Relaxed structures: Ga5AlP4Sb2

One point defect at a time was put into Ga5AlP4Sb2: Al vacancy; Ga vacancy (site 2 of 3). The perfect cell has 48 atoms. Its lattice was held, and the atoms relaxed.

A neutral Al vacancy in Ga5AlP4Sb2 (Pmm2), 48-atom cell, relaxed in r2SCAN:
{"group": "Amm2", "cell": {"a": 12.055, "b": 16.061, "c": 11.359}, "sites": [["Al", "2b", 0.5, 0, 0.5088], ["Al", "4e", 0.5, 0.2467, 0.015], ["Ga", "4c", 0.1721, 0, 0.4802], ["Ga", "4c", 0.1743, 0, 0.9779], ["Ga", "4d", 0, 0.1243, 0.7598], ["Ga", "4d", 0, 0.1249, 0.2577], ["Ga", "8f", 0.171, 0.2481, 0.9808], ["Ga", "8f", 0.3505, 0.1235, 0.7618], ["Ga", "8f", 0.356, 0.1265, 0.2562], ["P", "2a", 0, 0, 0.3734], ["P", "2a", 0, 0, 0.8743], ["P", "4c", 0.3419, 0, 0.8745], ["P", "4c", 0.3437, 0, 0.375], ["P", "4d", 0, 0.2499, 0.3731], ["P", "4e", 0.5, 0.1208, 0.1216], ["P", "4e", 0.5, 0.1247, 0.6268], ["P", "8f", 0.343, 0.2493, 0.8781], ["Sb", "8f", 0.1736, 0.1256, 0.6247], ["Sb", "8f", 0.1755, 0.1237, 0.1264]]}

A neutral Al vacancy in Ga5AlP4Sb2 (Pmm2), 48-atom cell, relaxed in PBEsol:
{"group": "Amm2", "cell": {"a": 12.028, "b": 16.006, "c": 11.317}, "sites": [["Al", "2b", 0.5, 0, 0.5089], ["Al", "4e", 0.5, 0.246, 0.0158], ["Ga", "4c", 0.1723, 0, 0.4797], ["Ga", "4c", 0.1755, 0, 0.9766], ["Ga", "4d", 0, 0.1244, 0.7596], ["Ga", "4d", 0, 0.125, 0.2575], ["Ga", "8f", 0.1716, 0.2484, 0.9803], ["Ga", "8f", 0.3512, 0.1225, 0.7633], ["Ga", "8f", 0.3576, 0.1264, 0.2554], ["P", "2a", 0, 0, 0.3732], ["P", "2a", 0, 0, 0.8746], ["P", "4c", 0.344, 0, 0.3741], ["P", "4c", 0.348, 0, 0.8805], ["P", "4d", 0, 0.2498, 0.3733], ["P", "4e", 0.5, 0.1167, 0.1171], ["P", "4e", 0.5, 0.125, 0.6271], ["P", "8f", 0.3438, 0.2495, 0.8774], ["Sb", "8f", 0.1746, 0.1254, 0.6254], ["Sb", "8f", 0.1762, 0.1236, 0.1263]]}

A neutral Ga vacancy (site 2 of 3) in Ga5AlP4Sb2 (Pmm2), 48-atom cell, relaxed in r2SCAN:
{"group": "Amm2", "cell": {"a": 12.055, "b": 16.061, "c": 11.359}, "sites": [["Al", "4e", 0.5, 0.1249, 0.6316], ["Al", "4e", 0.5, 0.125, 0.1335], ["Ga", "2a", 0, 0, 0.8824], ["Ga", "4c", 0.3417, 0, 0.3816], ["Ga", "4c", 0.3479, 0, 0.8828], ["Ga", "4d", 0, 0.2485, 0.8884], ["Ga", "8f", 0.1642, 0.1258, 0.5989], ["Ga", "8f", 0.1678, 0.1189, 0.1116], ["Ga", "8f", 0.3469, 0.2488, 0.8831], ["P", "2b", 0.5, 0, 0.2522], ["P", "2b", 0.5, 0, 0.7511], ["P", "4d", 0, 0.1226, 0.999], ["P", "4d", 0, 0.1235, 0.4854], ["P", "4e", 0.5, 0.2491, 0.7523], ["P", "8f", 0.3408, 0.1237, 0.0038], ["P", "8f", 0.3409, 0.1254, 0.5005], ["Sb", "4c", 0.1398, 0, 0.2706], ["Sb", "4c", 0.1727, 0, 0.746], ["Sb", "8f", 0.1711, 0.2498, 0.749]]}

A neutral Ga vacancy (site 2 of 3) in Ga5AlP4Sb2 (Pmm2), 48-atom cell, relaxed in PBEsol:
{"group": "Amm2", "cell": {"a": 12.028, "b": 16.006, "c": 11.317}, "sites": [["Al", "4e", 0.5, 0.1249, 0.6315], ["Al", "4e", 0.5, 0.1252, 0.1338], ["Ga", "2a", 0, 0, 0.8824], ["Ga", "4c", 0.3418, 0, 0.3814], ["Ga", "4c", 0.3481, 0, 0.8833], ["Ga", "4d", 0, 0.2488, 0.8889], ["Ga", "8f", 0.1635, 0.1255, 0.5972], ["Ga", "8f", 0.1677, 0.1175, 0.1129], ["Ga", "8f", 0.3464, 0.2484, 0.8831], ["P", "2b", 0.5, 0, 0.2521], ["P", "2b", 0.5, 0, 0.751], ["P", "4d", 0, 0.1202, 0.4807], ["P", "4d", 0, 0.1227, 0.9999], ["P", "4e", 0.5, 0.2488, 0.7527], ["P", "8f", 0.3403, 0.1235, 0.0044], ["P", "8f", 0.3406, 0.1255, 0.5], ["Sb", "4c", 0.1365, 0, 0.2753], ["Sb", "4c", 0.1729, 0, 0.7458], ["Sb", "8f", 0.1707, 0.2495, 0.7483]]}
